Relaxed structures: SnCdSe2

In SnCdSe2, one Cd atom in 8 was replaced by Al, Ga or In. All runs used one cell of 32 atoms, in which the atoms and the lattice relaxed.

SnCdSe2 (P4/mmm), relaxed in LDA (CP2K):
{"group": "P4/mmm", "cell": {"a": 4.063, "c": 5.732}, "sites": [["Cd", "1a", 0, 0, 0], ["Se", "1b", 0, 0, 0.5], ["Se", "1c", 0.5, 0.5, 0], ["Sn", "1d", 0.5, 0.5, 0.5]]}

Al substituting for Cd in SnCdSe2 (P4/mmm), 1 in 8, relaxed in r2SCAN (VASP):
{"group": "I4/mmm", "cell": {"a": 11.687, "c": 11.68}, "sites": [["Al", "2a", 0, 0, 0], ["Cd", "2b", 0, 0, 0.5], ["Cd", "4c", 0, 0.5, 0], ["Cd", "8h", 0.2494, 0.2494, 0], ["Se", "4d", 0, 0.5, 0.25], ["Se", "4e", 0, 0, 0.2289], ["Se", "8f", 0.25, 0.25, 0.25], ["Se", "8i", 0, 0.2305, 0], ["Se", "8j", 0, 0.2479, 0.5], ["Sn", "16n", 0, 0.2493, 0.2493]]}

Al substituting for Cd in SnCdSe2 (P4/mmm), 1 in 8, relaxed in PBEsol (GPAW):
{"group": "I4/mmm", "cell": {"a": 11.546, "c": 11.533}, "sites": [["Al", "2a", 0, 0, 0], ["Cd", "2b", 0, 0, 0.5], ["Cd", "4c", 0, 0.5, 0], ["Cd", "8h", 0.2495, 0.2495, 0], ["Se", "4d", 0, 0.5, 0.25], ["Se", "4e", 0, 0, 0.2316], ["Se", "8f", 0.25, 0.25, 0.25], ["Se", "8i", 0, 0.2326, 0], ["Se", "8j", 0, 0.2477, 0.5], ["Sn", "16n", 0, 0.2496, 0.2496]]}

Al substituting for Cd in SnCdSe2 (P4/mmm), 1 in 8, relaxed in LDA (CP2K):
{"group": "I4/mmm", "cell": {"a": 11.474, "c": 11.464}, "sites": [["Al", "2a", 0, 0, 0], ["Cd", "2b", 0, 0, 0.5], ["Cd", "4c", 0, 0.5, 0], ["Cd", "8h", 0.2494, 0.2494, 0], ["Se", "4d", 0, 0.5, 0.25], ["Se", "4e", 0, 0, 0.2317], ["Se", "8f", 0.25, 0.25, 0.25], ["Se", "8i", 0, 0.2328, 0], ["Se", "8j", 0, 0.2483, 0.5], ["Sn", "16n", 0, 0.2496, 0.2496]]}

Ga substituting for Cd in SnCdSe2 (P4/mmm), 1 in 8, relaxed in r2SCAN (VASP):
{"group": "I4/mmm", "cell": {"a": 11.706, "c": 11.681}, "sites": [["Cd", "2b", 0, 0, 0.5], ["Cd", "4c", 0, 0.5, 0], ["Cd", "8h", 0.2493, 0.2493, 0], ["Ga", "2a", 0, 0, 0], ["Se", "4d", 0, 0.5, 0.25], ["Se", "4e", 0, 0, 0.2581], ["Se", "8f", 0.25, 0.25, 0.25], ["Se", "8i", 0, 0.2591, 0], ["Se", "8j", 0, 0.2504, 0.5], ["Sn", "16n", 0, 0.2501, 0.2503]]}

Ga substituting for Cd in SnCdSe2 (P4/mmm), 1 in 8, relaxed in PBEsol (GPAW):
{"group": "I4/mmm", "cell": {"a": 11.559, "c": 11.535}, "sites": [["Cd", "2b", 0, 0, 0.5], ["Cd", "4c", 0, 0.5, 0], ["Cd", "8h", 0.2493, 0.2493, 0], ["Ga", "2a", 0, 0, 0], ["Se", "4d", 0, 0.5, 0.25], ["Se", "4e", 0, 0, 0.2558], ["Se", "8f", 0.25, 0.25, 0.25], ["Se", "8i", 0, 0.2572, 0], ["Se", "8j", 0, 0.2502, 0.5], ["Sn", "16n", 0, 0.25, 0.2502]]}

Ga substituting for Cd in SnCdSe2 (P4/mmm), 1 in 8, relaxed in LDA (CP2K):
{"group": "I4/mmm", "cell": {"a": 11.483, "c": 11.469}, "sites": [["Cd", "2b", 0, 0, 0.5], ["Cd", "4c", 0, 0.5, 0], ["Cd", "8h", 0.2493, 0.2493, 0], ["Ga", "2a", 0, 0, 0], ["Se", "4d", 0, 0.5, 0.25], ["Se", "4e", 0, 0, 0.2543], ["Se", "8f", 0.25, 0.25, 0.25], ["Se", "8i", 0, 0.2559, 0], ["Se", "8j", 0, 0.2501, 0.5], ["Sn", "16n", 0, 0.25, 0.2501]]}

In substituting for Cd in SnCdSe2 (P4/mmm), 1 in 8, relaxed in r2SCAN (VASP):
{"group": "I4/mmm", "cell": {"a": 11.731, "c": 11.721}, "sites": [["Cd", "2b", 0, 0, 0.5], ["Cd", "4c", 0, 0.5, 0], ["Cd", "8h", 0.2499, 0.2499, 0.5], ["In", "2a", 0, 0, 0], ["Se", "4d", 0, 0.5, 0.25], ["Se", "4e", 0, 0, 0.2599], ["Se", "8f", 0.25, 0.25, 0.25], ["Se", "8i", 0, 0.26, 0], ["Se", "8j", 0, 0.2506, 0.5], ["Sn", "16n", 0, 0.2509, 0.2513]]}

In substituting for Cd in SnCdSe2 (P4/mmm), 1 in 8, relaxed in PBEsol (GPAW):
{"group": "I4/mmm", "cell": {"a": 11.584, "c": 11.569}, "sites": [["Cd", "2b", 0, 0, 0.5], ["Cd", "4c", 0, 0.5, 0], ["Cd", "8h", 0.2498, 0.2498, 0.5], ["In", "2a", 0, 0, 0], ["Se", "4d", 0, 0.5, 0.25], ["Se", "4e", 0, 0, 0.257], ["Se", "8f", 0.25, 0.25, 0.25], ["Se", "8i", 0, 0.2571, 0], ["Se", "8j", 0, 0.2505, 0.5], ["Sn", "16n", 0, 0.2508, 0.251]]}

In substituting for Cd in SnCdSe2 (P4/mmm), 1 in 8, relaxed in LDA (CP2K):
{"group": "I4/mmm", "cell": {"a": 11.509, "c": 11.503}, "sites": [["Cd", "2b", 0, 0, 0.5], ["Cd", "4c", 0, 0.5, 0], ["Cd", "8h", 0.2498, 0.2498, 0.5], ["In", "2a", 0, 0, 0], ["Se", "4d", 0, 0.5, 0.25], ["Se", "4e", 0, 0, 0.2553], ["Se", "8f", 0.25, 0.25, 0.25], ["Se", "8i", 0, 0.2555, 0], ["Se", "8j", 0, 0.2503, 0.5], ["Sn", "16n", 0, 0.2507, 0.2509]]}
